Monoclinic Ta3Nb3AsP5 from first principles

The starting structure is that of NbP (I4_1md), with 1/6 of the P replaced by As and 1/2 of the Nb replaced by Ta in one ordered arrangement.

VASP relaxed the cell in PBEsol, with PBE PAW potentials (P, As, Nb_sv, Ta_pv), a 450 eV cutoff, Gaussian smearing of 0.02 eV. A copy was also relaxed with the machine-learned potential PET-MAD-S 1.6.

Computing times, on virtual CPUs of a shared server
Method | k-points | One run
PBEsol (VASP) | 7×7×3 | 3.6 min on 4 CPUs
PET-MAD-S 1.6 | n/a | under 1 s on 1 CPU
One run is the wall time to compute the 12-atom cell from scratch, at fixed geometry with those k-points, plus any analysis of its bands, orbitals and charges, which differs between methods.

The formation energy's elemental references include orthorhombic P.

Property | PBEsol | PET-MAD-S 1.6
Formation energy (eV/atom) | −0.993 | −1.002
Volume per atom (Å³) | 15.76 | 16.11
Bulk modulus (GPa) | n/a | 169

It has no band gap in PBEsol.

At 0 K, PET-MAD-S 1.6 finds no imaginary vibration in a supercell of 24 atoms.

The crystal is monoclinic (Cm). Its primitive cell in POSCAR format:
Ta3Nb3AsP5
1.0
0 -3.3358 0
-1.6604 1.6679 -5.6702
10.001 0 0.0001
P As Nb Ta
5 1 3 3
Direct
0.917 0.8339 0.9741
0.6689 0.3379 0.0574
0.6651 0.3302 0.7229
0.9185 0.837 0.3045
0.6685 0.3369 0.3872
0.9169 0.8338 0.639
0.5018 0.0036 0.495
0.244 0.4881 0.5818
0.2512 0.5025 0.2494
0.502 0.004 0.84
0.2497 0.4994 0.9167
0.5005 0.0011 0.1668